Crystal record: K2AsF5 (I4mm)

This crystal was built from Cs2AsF5 (I4mm) by replacing Cs by K.

Structure relaxed by HSE06 in our DFT code. Also run on that structure: G0W0@LDA (ABINIT). Relaxed separately: r2SCAN (our DFT code).

Computing times, on virtual CPUs of a shared AMD EPYC server
Method | k-points | One run
HSE06 (our DFT code) | 5×5×5 | 55 s on 2 CPUs
r2SCAN (our DFT code) | 5×5×5 | 28 s on 1 CPU
rSCAN (GPAW) | 5×5×5 | not given
SCAN+rVV10 (VASP) | 5×5×5 | not given
DD-PBE0 (VASP) | 3×3×3 | not given
G0W0@LDA (ABINIT) | 2×2×2 | not given
QSGW (VASP) | 2×2×2 | not given
G0W0+BSE (VASP) | 5×5×5 | not given
One run is the wall time to compute the 8-atom cell from scratch, at fixed geometry with those k-points, plus any analysis of its bands, orbitals and charges, which differs between methods. One run of DD-PBE0 (VASP) leaves out the run for its permittivity. The time of a method with +BSE in its name includes its semilocal bands and screening, but not the run whose gap it borrows.

The G0W0@LDA gap is rough, as its k-mesh is coarse.

data_K2AsF5
_symmetry_space_group_name_H-M 'I4mm'
_symmetry_Int_Tables_number 107
_cell_length_a 6.197
_cell_length_b 6.197
_cell_length_c 7.447
_cell_angle_alpha 90
_cell_angle_beta 90
_cell_angle_gamma 90
loop_
_atom_site_label
_atom_site_fract_x
_atom_site_fract_y
_atom_site_fract_z
F1 0 0 0.5378
F2 0.279 0.279 0.2437
As1 0 0 0.774
K1 0 0.5 0.0026

Property | HSE06 | G0W0@LDA | r2SCAN
Band gap (eV) | 6.56 | 8.34 | 5.71
Formation energy (eV/atom) | −2.547 | n/a | −2.656
Volume per atom (Å³) | 17.87 | n/a | 16.85
Harmonic-mean electron mass (m_e) | n/a | n/a | 1.160

In HSE06 the gap is indirect. QSGW tends to overestimate gaps. The self-consistent QSGW in the program VASP gives a band gap of 9.58 eV. Local-orbital LDA in the program SIESTA disagrees on the volume per atom, giving 15.08 Å³. LDA in our DFT code disagrees on the volume per atom, giving 15.33 Å³. Excitons were added by the Bethe-Salpeter equation (G0W0+BSE, in VASP), on PBEsol bands moved rigidly to the gap of G0W0@LDA. In tests, such excitons' binding energies lay up to 35% above those of published calculations. The ions are held still. In a polar crystal their screening weakens the real binding, at times severalfold if it is well under 1 eV. The equation's k-mesh and limited bands can put its refractive index 5% off, or 10% near the absorption edge. Too narrow a borrowed gap puts the excitons too low by as much, and an index too high. In G0W0+BSE, the lowest direct exciton's binding energy is 2.53 eV, the lowest bright exciton's energy is 5.93 eV and the mean refractive index at 589 nm is 1.50. The binding energy counts from the smallest direct gap, and that exciton is bright.

At 0 K, HSE06 finds no imaginary vibration at the zone centre.